Relaxed structures: CdGeAs2

In CdGeAs2, one As atom in 16 was replaced by Se or Sn. All runs used one cell of 32 atoms, in which the atoms and the lattice relaxed.

Se substituting for As in CdGeAs2 (I-42d), 1 in 16, relaxed in r2SCAN (VASP):
32
Lattice="-5.9717 -6.0138 -0.0544 5.9717 -6.0138 -0.0544 -5.9717 0.1038 11.3933" pbc="T T T"
Ge -0.004 -12.021 -0.103
Cd 2.909 -3.082 -0.026
As -1.313 -10.511 1.329
As -4.622 -7.478 1.349
As 1.349 -7.53 1.363
Se -1.175 -4.497 1.383
Ge -0.004 -9.001 2.761
Cd -3.025 -5.952 2.799
Cd 2.909 -5.912 2.792
Ge -0.031 -2.806 2.927
As -1.476 -7.626 4.166
As -4.45 -4.263 4.247
As 1.474 -4.215 4.249
As -1.54 -1.488 4.341
Ge -2.968 -8.941 5.613
Cd 0.002 -5.956 5.603
Cd -5.942 -5.899 5.702
Ge -2.982 -2.921 5.697
As -4.284 -7.452 7.053
As -1.65 -4.473 7.052
As -7.622 -4.418 7.108
As -4.335 -1.439 7.107
Cd -5.942 -9.006 8.404
Ge -8.954 -5.97 8.463
Ge -2.968 -5.964 8.493
Cd -5.97 -2.935 8.557
As -7.511 -7.403 9.819
As -4.45 -10.642 9.859
As -1.476 -7.279 9.939
As -4.498 -4.676 9.911
Ge -6.003 -6.085 11.233
Cd -3.025 -8.953 11.307

Se substituting for As in CdGeAs2 (I-42d), 1 in 16, relaxed in PBEsol (GPAW):
32
Lattice="-5.9572 -5.9657 -0.0156 5.9572 -5.9657 -0.0156 -5.9572 0.0297 11.3689" pbc="T T T"
As -1.338 -10.436 1.394
As 1.36 -7.458 1.435
As -4.598 -7.449 1.368
Se -1.267 -4.471 1.409
Ge -0.01 -8.941 2.823
Cd -3.036 -5.96 2.848
Cd 2.949 -5.9 2.831
Ge 0.012 -2.857 2.909
As -1.481 -7.558 4.227
As -4.457 -4.291 4.262
As 1.474 -4.282 4.27
As -1.53 -1.551 4.296
Ge -2.967 -8.909 5.656
Cd -5.93 -5.929 5.683
Cd 0.003 -5.945 5.669
Ge -2.969 -2.961 5.703
As -4.317 -7.439 7.086
As -1.619 -4.468 7.102
As -7.576 -4.444 7.086
As -4.334 -1.473 7.102
Cd -5.93 -8.948 8.489
Ge -8.926 -5.951 8.484
Ge -2.967 -5.968 8.516
Cd -5.955 -2.966 8.519
As -4.457 -10.586 9.91
As -7.487 -7.361 9.892
As -1.481 -7.319 9.945
As -4.484 -4.629 9.917
Cd -3.036 -8.917 11.324
Ge -5.945 -6.054 11.279
Ge -0.01 -5.936 11.349
Cd -3.008 -3.012 11.357

Se substituting for As in CdGeAs2 (I-42d), 1 in 16, relaxed in LDA (CP2K):
32
Lattice="-5.8856 -5.9175 -0.0456 5.8856 -5.9175 -0.0456 -5.8856 0.0865 11.2846" pbc="T T T"
Ge 5.877 -5.917 -0.043
Cd 2.875 -3.032 -0.02
As -1.309 -10.345 1.331
As -4.54 -7.365 1.34
As 1.345 -7.407 1.368
Se -1.186 -4.427 1.376
Ge -0.009 -8.855 2.75
Cd -2.987 -5.861 2.778
Cd 2.875 -5.823 2.773
Ge -0.02 -2.772 2.896
As -1.46 -7.485 4.14
As -4.391 -4.214 4.211
As 1.452 -4.177 4.215
As -1.516 -1.465 4.29
Ge -2.926 -8.803 5.569
Cd 0.004 -5.869 5.567
Cd -5.855 -5.82 5.644
Ge -2.936 -2.888 5.646
As -4.243 -7.343 6.996
As -7.495 -4.358 7.037
As -1.609 -4.41 7
As -4.282 -1.425 7.041
Cd -5.855 -8.866 8.348
Ge -8.821 -5.88 8.392
Ge -2.926 -5.882 8.422
Cd -5.882 -2.899 8.47
As -7.402 -7.303 9.748
As -4.391 -10.472 9.781
As -4.434 -4.591 9.823
As -1.46 -7.201 9.852
Ge -5.905 -5.996 11.141
Cd -2.987 -8.825 11.213

Sn substituting for As in CdGeAs2 (I-42d), 1 in 16, relaxed in r2SCAN (VASP):
32
Lattice="-6.003 -5.9782 -0.0382 6.003 -5.9782 -0.0382 -6.003 0.0723 11.4707" pbc="T T T"
Ge -0.017 -0.02 0.014
As -1.315 -10.453 1.367
As -4.68 -7.502 1.373
As 1.323 -7.426 1.399
Sn -1.436 -4.475 1.405
Ge -0.017 -8.929 2.796
Cd 3.009 -5.945 2.841
Cd -3.196 -6.005 2.934
Ge 0.013 -2.944 2.964
As -1.491 -7.575 4.236
As -4.55 -4.233 4.33
As 1.579 -4.239 4.313
As -1.471 -1.569 4.353
Ge -2.946 -8.909 5.714
Cd 0.061 -5.948 5.651
Ge -2.985 -2.933 5.717
Cd -6.017 -5.902 5.796
As -4.295 -7.428 7.121
As -1.647 -4.48 7.06
As -7.65 -4.397 7.221
As -4.306 -1.449 7.16
Cd -6.017 -8.953 8.447
Ge -2.946 -5.946 8.528
Ge -8.988 -5.944 8.564
Cd -5.942 -2.929 8.63
As -4.55 -10.622 9.912
As -7.474 -7.308 9.929
As -1.491 -7.28 10.007
As -4.424 -4.638 9.968
Cd -3.196 -8.85 11.309
Ge -5.99 -5.934 11.317
Cd -2.994 -2.932 11.44

Sn substituting for As in CdGeAs2 (I-42d), 1 in 16, relaxed in PBEsol (GPAW):
32
Lattice="-5.9474 -5.9358 -0.0351 5.9474 -5.9358 -0.0351 -5.9474 0.0658 11.4886" pbc="T T T"
Ge -0.017 -0.022 0.017
As -1.329 -10.379 1.375
As -4.608 -7.452 1.381
As 1.339 -7.371 1.403
Sn -1.455 -4.444 1.41
Ge -0.017 -8.865 2.802
Cd 2.978 -5.902 2.848
Cd -3.162 -5.967 2.946
Ge 0.003 -2.922 2.961
As -1.477 -7.498 4.247
As -4.508 -4.228 4.337
As 1.561 -4.233 4.315
As -1.457 -1.527 4.357
Ge -2.917 -8.85 5.728
Cd 0.065 -5.91 5.658
Ge -2.954 -2.912 5.726
Cd -5.958 -5.859 5.808
As -4.283 -7.379 7.136
As -1.605 -4.453 7.068
As -7.552 -4.368 7.24
As -4.293 -1.443 7.172
Cd -5.958 -8.898 8.465
Ge -2.917 -5.907 8.545
Ge -8.902 -5.909 8.582
Cd -5.883 -2.912 8.65
As -4.508 -10.529 9.936
As -7.404 -7.295 9.951
As -1.477 -7.259 10.026
As -4.387 -4.588 9.993
Cd -3.162 -8.79 11.327
Ge -5.945 -5.899 11.347
Cd -2.97 -2.92 11.46

Sn substituting for As in CdGeAs2 (I-42d), 1 in 16, relaxed in LDA (CP2K):
32
Lattice="-5.8978 -5.8859 -0.0326 5.8978 -5.8859 -0.0326 -5.8978 0.061 11.375" pbc="T T T"
Ge -0.015 -0.021 0.015
As -1.31 -10.293 1.365
As -4.579 -7.387 1.37
As 1.319 -7.312 1.392
Sn -1.413 -4.407 1.397
Ge -0.015 -8.793 2.78
Cd 2.953 -5.854 2.822
Cd -3.121 -5.911 2.906
Ge 0.006 -2.899 2.931
As -1.468 -7.449 4.208
As -4.468 -4.19 4.292
As 1.543 -4.194 4.275
As -1.448 -1.531 4.311
Cd 0.058 -5.864 5.608
Ge -2.897 -8.78 5.674
Cd -5.909 -5.815 5.744
Ge -2.932 -2.893 5.671
As -1.602 -4.416 7.006
As -4.241 -7.319 7.069
As -4.25 -1.433 7.101
As -7.5 -4.337 7.164
Cd -5.909 -8.823 8.393
Ge -8.83 -5.86 8.499
Ge -2.897 -5.859 8.464
Cd -5.84 -2.889 8.562
As -4.468 -10.449 9.845
As -7.346 -7.221 9.859
As -1.468 -7.19 9.929
As -4.355 -4.558 9.895
Cd -3.121 -8.727 11.232
Ge -5.892 -5.853 11.239
Cd -2.945 -2.899 11.348
